Relaxed structures: Nb4AlGeC2

Films of Nb4AlGeC2 with (11-20) faces were cut to different thicknesses. Each has the bulk's composition, and bare surfaces. Indices refer to the conventional cell of the ordered crystal (P-6m2). The in-plane lattice was held at the bulk's, and all atoms relaxed.

The (11-20) surface of Nb4AlGeC2 (P-6m2), 4.7 Å film, relaxed in r2SCAN:
24
Lattice="13.2553 0 0 0 5.497 0 0 0 16.1473" pbc="T T F"
Ge 6.628 1.308 6.271
Nb 4.464 2.793 6.527
Nb 8.792 2.793 6.527
Nb 2.332 0.829 6.613
Nb 10.923 0.829 6.613
C 3.483 4.619 6.584
C 9.773 4.619 6.584
Al 0 2.505 6.683
Nb 4.811 0.009 8.074
Nb 8.445 0.009 8.074
C 3.471 1.802 8.074
C 9.784 1.802 8.074
Ge 6.628 3.423 8.074
Nb 2.209 3.668 8.074
Nb 11.047 3.668 8.074
Al 0 5.494 8.074
Nb 2.332 0.829 9.535
Nb 10.923 0.829 9.535
Al 0 2.505 9.465
Nb 4.464 2.793 9.62
Nb 8.792 2.793 9.62
C 3.483 4.619 9.563
C 9.773 4.619 9.563
Ge 6.628 1.308 9.876

The (11-20) surface of Nb4AlGeC2 (P-6m2), 4.7 Å film, relaxed in PBEsol:
24
Lattice="13.2273 0 0 0 5.4514 0 0 0 16.1473" pbc="T T F"
Ge 6.614 1.244 6.311
Nb 4.477 2.771 6.543
Nb 8.751 2.771 6.543
Nb 2.321 0.822 6.626
Nb 10.907 0.822 6.626
C 3.472 4.575 6.587
C 9.756 4.575 6.587
Al 0 2.526 6.676
Nb 4.783 0.018 8.074
Nb 8.444 0.018 8.074
C 3.461 1.795 8.074
C 9.766 1.795 8.074
Ge 6.614 3.419 8.074
Nb 2.217 3.635 8.074
Nb 11.011 3.635 8.074
Al 0 5.437 8.074
Nb 2.321 0.822 9.522
Nb 10.907 0.822 9.522
Al 0 2.526 9.471
Nb 4.477 2.771 9.605
Nb 8.751 2.771 9.605
C 3.472 4.575 9.561
C 9.756 4.575 9.561
Ge 6.614 1.244 9.836

The (11-20) surface of Nb4AlGeC2 (P-6m2), 4.7 Å film, relaxed in r2SCAN+D3(BJ)-ATM:
24
Lattice="13.2282 0 0 0 5.4779 0 0 0 16.1473" pbc="T T F"
Ge 6.614 1.293 6.267
Nb 4.458 2.782 6.527
Nb 8.77 2.782 6.527
Nb 2.322 0.827 6.612
Nb 10.906 0.827 6.612
C 3.477 4.605 6.583
C 9.751 4.605 6.583
Al 0 2.508 6.683
Al 0 -0.001 8.074
Nb 4.804 0.009 8.074
Nb 8.424 0.009 8.074
C 3.463 1.794 8.074
C 9.765 1.794 8.074
Ge 6.614 3.406 8.074
Nb 2.203 3.656 8.074
Nb 11.025 3.656 8.074
Nb 2.322 0.827 9.536
Nb 10.906 0.827 9.536
Al 0 2.508 9.464
Nb 4.458 2.782 9.621
Nb 8.77 2.782 9.621
C 3.477 4.605 9.564
C 9.751 4.605 9.564
Ge 6.614 1.293 9.88

The (11-20) surface of Nb4AlGeC2 (P-6m2), 6.3 Å film, relaxed in r2SCAN:
32
Lattice="13.2553 0 0 0 5.497 0 0 0 17.721" pbc="T T F"
Ge 6.628 1.301 6.298
Nb 4.46 2.815 6.454
Nb 8.795 2.815 6.454
Nb 2.36 0.859 6.602
Nb 10.896 0.859 6.602
C 3.435 4.6 6.592
C 9.82 4.6 6.592
Al 0 2.419 7.088
Ge 6.628 3.562 7.825
Al 0 5.326 7.842
Nb 4.768 0.029 8.041
Nb 8.487 0.029 8.041
C 3.542 1.871 8.076
C 9.713 1.871 8.076
Nb 2.271 3.678 8.168
Nb 10.985 3.678 8.168
Nb 2.271 0.929 9.553
Nb 10.985 0.929 9.553
C 3.542 4.62 9.645
C 9.713 4.62 9.645
Nb 4.768 2.777 9.68
Nb 8.487 2.777 9.68
Ge 6.628 0.813 9.896
Al 0 2.577 9.879
Al 0 5.167 10.633
C 3.435 1.852 11.129
C 9.82 1.852 11.129
Nb 2.36 3.607 11.119
Nb 10.896 3.607 11.119
Nb 4.46 0.067 11.267
Nb 8.795 0.067 11.267
Ge 6.628 4.05 11.423

The (11-20) surface of Nb4AlGeC2 (P-6m2), 6.3 Å film, relaxed in PBEsol:
32
Lattice="13.2273 0 0 0 5.4514 0 0 0 17.721" pbc="T T F"
Ge 6.614 1.24 6.361
Nb 4.472 2.793 6.493
Nb 8.755 2.793 6.493
Nb 2.339 0.851 6.616
Nb 10.888 0.851 6.616
C 3.419 4.56 6.589
C 9.809 4.56 6.589
Al 0 2.444 7.01
Ge 6.614 3.546 7.858
Al 0 5.314 7.88
Nb 4.728 0.026 8.055
Nb 8.499 0.026 8.055
C 3.507 1.845 8.082
C 9.72 1.845 8.082
Nb 2.261 3.64 8.151
Nb 10.966 3.64 8.151
Nb 2.261 0.915 9.57
Nb 10.966 0.915 9.57
C 3.507 4.571 9.639
C 9.72 4.571 9.639
Nb 4.728 2.752 9.666
Nb 8.499 2.752 9.666
Al 0 2.588 9.841
Ge 6.614 0.82 9.863
Al 0 5.169 10.711
C 3.419 1.834 11.132
C 9.809 1.834 11.132
Nb 2.339 3.577 11.105
Nb 10.888 3.577 11.105
Nb 4.472 0.068 11.228
Nb 8.755 0.068 11.228
Ge 6.614 3.966 11.36

The (11-20) surface of Nb4AlGeC2 (P-6m2), 6.3 Å film, relaxed in r2SCAN+D3(BJ)-ATM:
32
Lattice="13.2282 0 0 0 5.4779 0 0 0 17.721" pbc="T T F"
Ge 6.614 1.285 6.3
Nb 4.454 2.804 6.454
Nb 8.774 2.804 6.454
Nb 2.349 0.857 6.602
Nb 10.879 0.857 6.602
C 3.428 4.585 6.592
C 9.8 4.585 6.592
Al 0 2.419 7.083
Ge 6.614 3.545 7.828
Al 0 5.315 7.852
Nb 4.76 0.029 8.042
Nb 8.468 0.029 8.042
C 3.533 1.864 8.077
C 9.695 1.864 8.077
Nb 2.263 3.665 8.167
Nb 10.965 3.665 8.167
Nb 2.263 0.926 9.554
Nb 10.965 0.926 9.554
C 3.533 4.603 9.644
C 9.695 4.603 9.644
Nb 4.76 2.768 9.679
Nb 8.468 2.768 9.679
Ge 6.614 0.806 9.893
Al 0 2.576 9.869
Al 0 5.158 10.638
C 3.428 1.846 11.129
C 9.8 1.846 11.129
Nb 2.349 3.596 11.119
Nb 10.879 3.596 11.119
Nb 4.454 0.065 11.267
Nb 8.774 0.065 11.267
Ge 6.614 4.024 11.421

The (11-20) surface of Nb4AlGeC2 (P-6m2), 7.9 Å film, relaxed in r2SCAN:
40
Lattice="13.2553 0 0 0 5.497 0 0 0 19.2947" pbc="T T F"
Ge 6.628 1.325 6.223
Nb 4.43 2.806 6.45
Nb 8.825 2.806 6.45
C 3.411 4.614 6.533
C 9.844 4.614 6.533
Nb 2.244 0.817 6.644
Nb 11.011 0.817 6.644
Al 0 2.559 6.86
Ge 6.628 3.54 7.776
Nb 4.762 0.008 7.973
Nb 8.494 0.008 7.973
C 3.488 1.807 8.054
C 9.767 1.807 8.054
Nb 2.267 3.663 8.109
Nb 10.988 3.663 8.109
Al 0 5.449 8.157
Nb 2.326 0.905 9.647
Ge 6.628 0.928 9.647
Nb 10.929 0.905 9.647
Al 0 2.713 9.647
Nb 4.675 2.746 9.647
Nb 8.58 2.746 9.647
C 3.569 4.617 9.647
C 9.686 4.617 9.647
Al 0 5.449 11.138
C 3.488 1.807 11.241
C 9.767 1.807 11.241
Nb 2.267 3.663 11.186
Nb 10.988 3.663 11.186
Nb 4.762 0.008 11.321
Nb 8.494 0.008 11.321
Ge 6.628 3.54 11.519
Al 0 2.559 12.434
Nb 2.244 0.817 12.651
Nb 11.011 0.817 12.651
Nb 4.43 2.806 12.845
Nb 8.825 2.806 12.845
C 3.411 4.614 12.762
C 9.844 4.614 12.762
Ge 6.628 1.325 13.072

The (11-20) surface of Nb4AlGeC2 (P-6m2), 7.9 Å film, relaxed in PBEsol:
40
Lattice="13.2273 0 0 0 5.4514 0 0 0 19.2947" pbc="T T F"
Ge 6.614 1.251 6.319
Nb 4.457 2.79 6.505
Nb 8.77 2.79 6.505
C 3.402 4.571 6.549
C 9.825 4.571 6.549
Nb 2.226 0.801 6.659
Nb 11.001 0.801 6.659
Al 0 2.56 6.833
Ge 6.614 3.535 7.829
Nb 4.716 0.01 8.008
Nb 8.511 0.01 8.008
C 3.455 1.797 8.059
C 9.772 1.797 8.059
Nb 2.253 3.633 8.109
Nb 10.974 3.633 8.109
Al 0 5.408 8.134
Nb 2.297 0.9 9.647
Ge 6.614 0.925 9.647
Nb 10.93 0.9 9.647
Al 0 2.704 9.647
Nb 4.634 2.724 9.647
Nb 8.593 2.724 9.647
C 3.517 4.572 9.647
C 9.71 4.572 9.647
C 3.455 1.797 11.236
C 9.772 1.797 11.236
Nb 2.253 3.633 11.186
Nb 10.974 3.633 11.186
Al 0 5.408 11.161
Nb 4.716 0.01 11.287
Nb 8.511 0.01 11.287
Ge 6.614 3.535 11.466
Al 0 2.56 12.462
Nb 2.226 0.801 12.636
Nb 11.001 0.801 12.636
C 3.402 4.571 12.746
C 9.825 4.571 12.746
Nb 4.457 2.79 12.79
Nb 8.77 2.79 12.79
Ge 6.614 1.251 12.976

The (11-20) surface of Nb4AlGeC2 (P-6m2), 7.9 Å film, relaxed in r2SCAN+D3(BJ)-ATM:
40
Lattice="13.2282 0 0 0 5.4779 0 0 0 19.2947" pbc="T T F"
Ge 6.614 1.309 6.229
Nb 4.424 2.795 6.453
Nb 8.804 2.795 6.453
C 3.403 4.598 6.537
C 9.825 4.598 6.537
Nb 2.232 0.815 6.647
Nb 10.996 0.815 6.647
Al 0 2.558 6.862
Ge 6.614 3.524 7.783
Nb 4.753 0.007 7.977
Nb 8.475 0.007 7.977
C 3.48 1.802 8.055
C 9.748 1.802 8.055
Nb 2.259 3.651 8.113
Nb 10.969 3.651 8.113
Al 0 5.434 8.165
Nb 2.317 0.903 9.647
Ge 6.614 0.92 9.647
Nb 10.911 0.903 9.647
Al 0 2.703 9.647
Nb 4.669 2.737 9.647
Nb 8.559 2.737 9.647
C 3.56 4.6 9.647
C 9.668 4.6 9.647
Al 0 5.434 11.13
C 3.48 1.802 11.24
C 9.748 1.802 11.24
Nb 2.259 3.651 11.182
Nb 10.969 3.651 11.182
Nb 4.753 0.007 11.318
Nb 8.475 0.007 11.318
Ge 6.614 3.524 11.511
Al 0 2.558 12.432
Nb 2.232 0.815 12.648
Nb 10.996 0.815 12.648
Nb 4.424 2.795 12.842
Nb 8.804 2.795 12.842
C 3.403 4.598 12.758
C 9.825 4.598 12.758
Ge 6.614 1.309 13.065
